Computed properties of Ag3Cl2Br (I4/mmm)

The starting structure is that of AgCl (Fm-3m), with 1/3 of the Cl replaced by Br in one ordered arrangement.

Method
Structure relaxed by PBEsol in the program Quantum ESPRESSO. Also run on that structure: the hybrid PBE0@PBE (GPAW). Relaxed separately: the machine-learned potential PET-OMAD-S.

Computing times, on virtual CPUs of a shared server
Method | k-points | One run
PBEsol (Quantum ESPRESSO) | 7×7×7 | not given
r2SCAN (GPAW) | 7×7×7 | 6.4 min on 8 CPUs
PBE0@PBE (GPAW) | 4×4×4 | 18 min on 2 CPUs
PET-OMAD-S | n/a | under 1 s on 1 CPU
One run is the wall time to compute the 6-atom cell from scratch, at fixed geometry with those k-points, plus any analysis of its bands, orbitals and charges, which differs between methods.

The formation energy's elemental references include the Br2 molecule.

Structure
data_Ag3Cl2Br
_symmetry_space_group_name_H-M 'I4/mmm'
_symmetry_Int_Tables_number 139
_cell_length_a 3.923
_cell_length_b 3.923
_cell_length_c 16.477
_cell_angle_alpha 90
_cell_angle_beta 90
_cell_angle_gamma 90
loop_
_atom_site_label
_atom_site_fract_x
_atom_site_fract_y
_atom_site_fract_z
Cl1 0 0 0.1684
Br1 0 0 0.5
Ag1 0 0 0
Ag2 0 0 0.3298

Stability
At 0 K, PBEsol finds no imaginary vibration at the zone centre.

Properties
Property | Method and value
Band gap (eV) | PBEsol gives 0.43, PBE0@PBE gives 2.63
Formation energy (eV/atom) | PBEsol gives −0.407, PET-OMAD-S gives −0.398
Volume per atom (Å³) | PBEsol gives 21.14, PET-OMAD-S gives 21.12
Bulk modulus (GPa) | PBEsol gives 55, PET-OMAD-S gives 54
Harmonic-mean electron mass (m_e) | PBEsol gives 0.226

In PBEsol the gap is indirect; the valence edge is mainly Br p and Ag d; the conduction edge is mainly Ag s. The tight-binding model GFN1-xTB disagrees on the harmonic-mean electron mass, giving 0.703 m_e. Local-orbital PBE in the program SIESTA disagrees on the volume per atom, giving 23.24 Å³. mBJ in the program VASP has no result, as it failed a test of convergence.